Computed properties of NaAuGeSe2 (P2/c)

NaAuGeSe2 was built from NaAuPbSe2 (P2/c) by replacing Pb by Ge.

How was it computed?
Our DFT code relaxed the cell in r2SCAN, with our DFT code's soft PAW datasets, plane waves to 500 eV, Gaussian smearing of 0.02 eV. That geometry also served for the hybrid HSE06 (VASP). A copy was also relaxed with PBEsol (our DFT code).

Computing times, on virtual CPUs of a shared Intel Xeon server
Method | k-points | One run
r2SCAN (our DFT code) | 3×5×3 | 72 s on 1 CPU
PBEsol (our DFT code) | 3×5×3 | 46 s on 1 CPU
revTPSS (VASP) | 3×5×3 | not given
OFR2 (VASP) | 3×5×3 | not given
HSE06 (VASP) | 2×3×2 | not given
DSH+SOC (our DFT code) | 2×3×2 | 4 min on 4 CPUs
One run is the wall time to compute the 10-atom cell from scratch, at fixed geometry with those k-points, plus any analysis of its bands, orbitals and charges, which differs between methods. One run of DSH+SOC (our DFT code) leaves out the run for its permittivity.

Where are the atoms?
The crystal is monoclinic (P2/c). Its primitive cell in JSON:
{"lattice_angstrom": [[7.107, 0.0, 0.0736], [0.0, 4.9447, 0.0], [-1.4313, 0.0, 7.2867]], "species": ["Na", "Na", "Se", "Se", "Se", "Se", "Au", "Au", "Ge", "Ge"], "fractional": [[0.0, 0.4978, 0.75], [0.0, 0.5022, 0.25], [0.2976, 0.2498, 0.5579], [0.7024, 0.7502, 0.4421], [0.7024, 0.2498, 0.9421], [0.2976, 0.7502, 0.0579], [0.0, 0.0, 0.5], [0.0, 0.0, 0.0], [0.5, 0.8884, 0.75], [0.5, 0.1116, 0.25]]}

What is known of its stability?
At 0 K, r2SCAN finds a vibration that is very soft or unstable, though PBEsol finds no imaginary vibration at the zone centre.

What does the calculation predict?
Band gap (eV): r2SCAN gives 1.04, HSE06 gives 1.41, PBEsol gives 0.56
Formation energy (eV/atom): r2SCAN gives −0.457, PBEsol gives −0.372
Volume per atom (Å³): r2SCAN gives 25.66, PBEsol gives 24.42
Mean static permittivity: PBEsol gives 21.9
Bulk modulus (GPa): PBEsol gives 26

In r2SCAN the gap is indirect; the valence edge is mainly Se p.